Relaxed structures: Mg2LaPd2

In Mg2LaPd2, one La atom in 5 was replaced by Sc, Ce or Gd. All runs used one cell of 25 atoms, in which the atoms and the lattice relaxed.

Mg2LaPd2 (I4/mmm), relaxed in PBEsol:
{"group": "I4/mmm", "cell": {"a": 4.115, "c": 12.372}, "sites": [["La", "2a", 0, 0, 0], ["Mg", "4d", 0, 0.5, 0.25], ["Pd", "4e", 0, 0, 0.3916]]}

Sc substituting for La in Mg2LaPd2 (I4/mmm), 1 in 5, relaxed in PBEsol:
{"group": "I4/m", "cell": {"a": 9.066, "c": 12.442}, "sites": [["La", "8h", 0.1031, 0.6958, 0.5], ["Mg", "4d", 0, 0.5, 0.25], ["Mg", "16i", 0.0998, 0.2, 0.2534], ["Pd", "4e", 0, 0, 0.3939], ["Pd", "16i", 0.096, 0.7117, 0.1072], ["Sc", "2a", 0, 0, 0]]}

Sc substituting for La in Mg2LaPd2 (I4/mmm), 1 in 5, relaxed in r2SCAN:
{"group": "I4/m", "cell": {"a": 9.177, "c": 12.438}, "sites": [["La", "8h", 0.1043, 0.6959, 0.5], ["Mg", "4d", 0, 0.5, 0.25], ["Mg", "16i", 0.0995, 0.1997, 0.2526], ["Pd", "4e", 0, 0, 0.3925], ["Pd", "16i", 0.0964, 0.711, 0.1085], ["Sc", "2a", 0, 0, 0]]}

Ce substituting for La in Mg2LaPd2 (I4/mmm), 1 in 5, relaxed in PBEsol:
{"group": "I4/m", "cell": {"a": 9.162, "c": 12.393}, "sites": [["Ce", "2a", 0, 0, 0], ["La", "8h", 0.1007, 0.6991, 0.5], ["Mg", "4d", 0, 0.5, 0.25], ["Mg", "16i", 0.1002, 0.1999, 0.2512], ["Pd", "4e", 0, 0, 0.3923], ["Pd", "16i", 0.0982, 0.7044, 0.108]]}

Ce substituting for La in Mg2LaPd2 (I4/mmm), 1 in 5, relaxed in r2SCAN:
{"group": "I4/m", "cell": {"a": 9.267, "c": 12.421}, "sites": [["Ce", "2a", 0, 0, 0], ["La", "8h", 0.1011, 0.6991, 0.5], ["Mg", "4d", 0, 0.5, 0.25], ["Mg", "16i", 0.1001, 0.1999, 0.2509], ["Pd", "4e", 0, 0, 0.3909], ["Pd", "16i", 0.0983, 0.7042, 0.1094]]}

Gd substituting for La in Mg2LaPd2 (I4/mmm), 1 in 5, spin-polarized, relaxed in PBEsol:
{"group": "I4/m", "cell": {"a": 9.158, "c": 12.376}, "sites": [["Gd", "2a", 0, 0, 0], ["La", "8h", 0.1017, 0.6987, 0.5], ["Mg", "4d", 0, 0.5, 0.25], ["Mg", "16i", 0.0998, 0.1998, 0.2505], ["Pd", "4e", 0, 0, 0.3922], ["Pd", "16i", 0.0991, 0.7032, 0.108]]}

Gd substituting for La in Mg2LaPd2 (I4/mmm), 1 in 5, spin-polarized, relaxed in r2SCAN:
{"group": "I4/m", "cell": {"a": 9.256, "c": 12.409}, "sites": [["Gd", "2a", 0, 0, 0], ["La", "8h", 0.1021, 0.6985, 0.5], ["Mg", "4d", 0, 0.5, 0.25], ["Mg", "16i", 0.0996, 0.1996, 0.2503], ["Pd", "4e", 0, 0, 0.391], ["Pd", "16i", 0.099, 0.7036, 0.1093]]}
